Relaxed structures: MgZrIrCo

In MgZrIrCo, every Co atom was replaced by Mn, Ni or Cu. Each began in the structure of MgZrIrCo, and the atoms and the lattice relaxed within its symmetry.

MgZrIrCo (F-43m), relaxed in WC (GPAW):
{"group": "F-43m", "cell": {"a": 6.254}, "sites": [["Co", "4c", 0.25, 0.25, 0.25], ["Ir", "4d", 0.25, 0.25, 0.75], ["Mg", "4a", 0, 0, 0], ["Zr", "4b", 0, 0, 0.5]]}

MgZrIrCo (F-43m), relaxed in HISS (our DFT code):
{"group": "F-43m", "cell": {"a": 6.244}, "sites": [["Co", "4d", 0.25, 0.25, 0.75], ["Ir", "4c", 0.25, 0.25, 0.25], ["Mg", "4a", 0, 0, 0], ["Zr", "4b", 0, 0, 0.5]]}

MgZrIrCo (F-43m), relaxed in LDA (SIESTA):
{"group": "F-43m", "cell": {"a": 6.2}, "sites": [["Co", "4c", 0.25, 0.25, 0.25], ["Ir", "4d", 0.25, 0.25, 0.75], ["Mg", "4a", 0, 0, 0], ["Zr", "4b", 0, 0, 0.5]]}

MgZrIrMn (F-43m), spin-polarized, relaxed in PBEsol (VASP):
{"group": "F-43m", "cell": {"a": 6.383}, "sites": [["Ir", "4c", 0.25, 0.25, 0.25], ["Mg", "4a", 0, 0, 0], ["Mn", "4d", 0.25, 0.25, 0.75], ["Zr", "4b", 0, 0, 0.5]]}

MgZrIrMn (F-43m), spin-polarized, relaxed in HISS (our DFT code):
{"group": "F-43m", "cell": {"a": 6.497}, "sites": [["Ir", "4c", 0.25, 0.25, 0.25], ["Mg", "4a", 0, 0, 0], ["Mn", "4d", 0.25, 0.25, 0.75], ["Zr", "4b", 0, 0, 0.5]]}

MgZrIrMn (F-43m), spin-polarized, relaxed in HSE06 (our DFT code):
{"group": "F-43m", "cell": {"a": 6.498}, "sites": [["Ir", "4d", 0.25, 0.25, 0.75], ["Mg", "4a", 0, 0, 0], ["Mn", "4c", 0.25, 0.25, 0.25], ["Zr", "4b", 0, 0, 0.5]]}

MgZrIrNi (F-43m), relaxed in PBEsol (VASP):
{"group": "F-43m", "cell": {"a": 6.287}, "sites": [["Ir", "4c", 0.25, 0.25, 0.25], ["Mg", "4a", 0, 0, 0], ["Ni", "4d", 0.25, 0.25, 0.75], ["Zr", "4b", 0, 0, 0.5]]}

MgZrIrNi (F-43m), relaxed in HISS (our DFT code):
{"group": "F-43m", "cell": {"a": 6.293}, "sites": [["Ir", "4d", 0.25, 0.25, 0.75], ["Mg", "4a", 0, 0, 0], ["Ni", "4c", 0.25, 0.25, 0.25], ["Zr", "4b", 0, 0, 0.5]]}

MgZrIrNi (F-43m), relaxed in HSE06 (our DFT code):
{"group": "F-43m", "cell": {"a": 6.307}, "sites": [["Ir", "4c", 0.25, 0.25, 0.25], ["Mg", "4a", 0, 0, 0], ["Ni", "4d", 0.25, 0.25, 0.75], ["Zr", "4b", 0, 0, 0.5]]}

MgZrIrCu (F-43m), relaxed in PBEsol (VASP):
{"group": "F-43m", "cell": {"a": 6.353}, "sites": [["Cu", "4c", 0.25, 0.25, 0.25], ["Ir", "4d", 0.25, 0.25, 0.75], ["Mg", "4a", 0, 0, 0], ["Zr", "4b", 0, 0, 0.5]]}

MgZrIrCu (F-43m), relaxed in WC (GPAW):
{"group": "F-43m", "cell": {"a": 6.362}, "sites": [["Cu", "4c", 0.25, 0.25, 0.25], ["Ir", "4d", 0.25, 0.25, 0.75], ["Mg", "4a", 0, 0, 0], ["Zr", "4b", 0, 0, 0.5]]}

MgZrIrCu (F-43m), relaxed in HISS (our DFT code):
{"group": "F-43m", "cell": {"a": 6.378}, "sites": [["Cu", "4c", 0.25, 0.25, 0.25], ["Ir", "4d", 0.25, 0.25, 0.75], ["Mg", "4a", 0, 0, 0], ["Zr", "4b", 0, 0, 0.5]]}

MgZrIrCu (F-43m), relaxed in HSE06 (our DFT code):
{"group": "F-43m", "cell": {"a": 6.388}, "sites": [["Cu", "4d", 0.25, 0.25, 0.75], ["Ir", "4c", 0.25, 0.25, 0.25], ["Mg", "4a", 0, 0, 0], ["Zr", "4b", 0, 0, 0.5]]}

MgZrIrCu (F-43m), relaxed in LDA (SIESTA):
{"group": "F-43m", "cell": {"a": 6.301}, "sites": [["Cu", "4d", 0.25, 0.25, 0.75], ["Ir", "4c", 0.25, 0.25, 0.25], ["Mg", "4a", 0, 0, 0], ["Zr", "4b", 0, 0, 0.5]]}
